Cubic ZnCdFe4O8 from first principles

ZnCdFe4O8 was derived from ZnRh2O4 (Fd-3m) by replacing 50% of the Zn by Cd in an ordered pattern, then replacing Rh by Fe.

Method
VASP relaxed the cell in PBEsol, with PBE PAW potentials (O, Fe, Zn, Cd), a 520 eV cutoff, Gaussian smearing of 0.1 eV. A copy was also relaxed with the machine-learned potential MACE-MPA-0.

Computing times, on virtual CPUs of a shared server
Method | k-points | One run
PBEsol (VASP) | 6×6×6 | 5.3 min on 2 CPUs
MACE-MPA-0 | n/a | under 1 s on 1 CPU
One run is the wall time to compute the 14-atom cell from scratch, at fixed geometry with those k-points, plus any analysis of its bands, orbitals and charges, which differs between methods.

PBEsol often misses the gap of magnetic compounds like this one. Bulk ZnCdFe4O8 was computed with parallel spins. At its relaxed geometry under PBEsol, one antiparallel start ends about 155 meV per magnetic atom lower, so the moment, gap and stability given are not the ground state's.

Structure
The crystal is cubic (F-43m). Its primitive cell in extended XYZ format, in Å:
14
Lattice="4.2511 0 4.2511 0 -4.2511 4.2511 4.2511 -4.2511 0" pbc="T T T"
O 5.16 -5.16 5.16
O 1.153 -3.098 3.098
O 3.098 -1.153 3.098
O 3.098 -3.098 1.153
O 3.342 -5.16 3.342
O 3.342 -3.342 5.16
O 1.153 -1.153 1.153
O 5.16 -3.342 3.342
Cd 6.377 -6.377 6.377
Zn 0 0 0
Fe 3.182 -5.32 5.32
Fe 3.182 -3.182 3.182
Fe 5.32 -5.32 3.182
Fe 5.32 -3.182 5.32

Properties
Formation energy (eV/atom): PBEsol gives −1.181
Spin moment per atom (μB): PBEsol gives 1.16
Volume per atom (Å³): PBEsol gives 10.98, MACE-MPA-0 gives 11.88
Bulk modulus (GPa): MACE-MPA-0 gives 155

It has no band gap in PBEsol, and the states at the Fermi level are mainly Fe d and O p.

Experiment
A sample of this composition has been made, with a cell that fits Fd-3m (Mumtaz et al., 2024).

Stability
At 0 K, MACE-MPA-0 finds no imaginary vibration at the zone centre.